Crystal record: Pb2Sn4MgCdTe8 (Fmmm)

Pb2Sn4MgCdTe8 was built from PbSn2HgTe4 (Pmmm; itself made from PbSnTe2 by substitution) by replacing 50% of the Hg by Cd in an ordered pattern, then replacing Hg by Mg.

How was it computed?
r2SCAN: meta-GGA DFT (VASP), gave the structure
PBEsol: plane-wave DFT (VASP), relaxed for itself
PET-MAD-S 1.6: machine-learned potential, relaxed for itself

Computing times, on virtual CPUs of a shared Intel Xeon server
Method | k-points | One run
r2SCAN (VASP) | 4×4×4 | 5.7 min on 16 CPUs
PBEsol (VASP) | 4×4×4 | 2.5 min on 6 CPUs
HSE06 (VASP) | 2×2×2 | 5 min on 16 CPUs
PET-MAD-S 1.6 | n/a | under 1 s on 1 CPU
One run is the wall time to compute the 16-atom cell from scratch, at fixed geometry with those k-points, plus any analysis of its bands, orbitals and charges, which differs between methods.

Where are the atoms?
data_Pb2Sn4MgCdTe8
_symmetry_space_group_name_H-M 'Fmmm'
_symmetry_Int_Tables_number 69
_cell_length_a 8.908
_cell_length_b 12.728
_cell_length_c 17.884
_cell_angle_alpha 90
_cell_angle_beta 90
_cell_angle_gamma 90
loop_
_atom_site_label
_atom_site_fract_x
_atom_site_fract_y
_atom_site_fract_z
Sn1 0.25 0.25 0.1228
Te1 0 0.25 0.25
Te2 0.2523 0 0.1151
Te3 0 0.2565 0
Cd1 0 0 0
Mg1 0 0 0.5
Pb1 0 0 0.2499

Mg has 6 Te at 3.02 to 3.10 Å; Cd has 6 Te at 3.05 to 3.26 Å; Sn has 6 Te at 3.13 to 3.19 Å.

What does the calculation predict?
Property | r2SCAN | PBEsol | PET-MAD-S 1.6
Formation energy (eV/atom) | −0.423 | −0.367 | −0.440
Volume per atom (Å³) | 31.68 | 30.53 | 31.82
Bulk modulus (GPa) | n/a | n/a | 40

It has no band gap in r2SCAN. The hybrid r2SCANh in the program VASP has no result, as it ends with partly filled bands, in which exact exchange at long range can trap a run.

What is known of its stability?
At 0 K, PET-MAD-S 1.6 finds it unstable, with imaginary vibration at the zone centre (down to 44i cm⁻¹).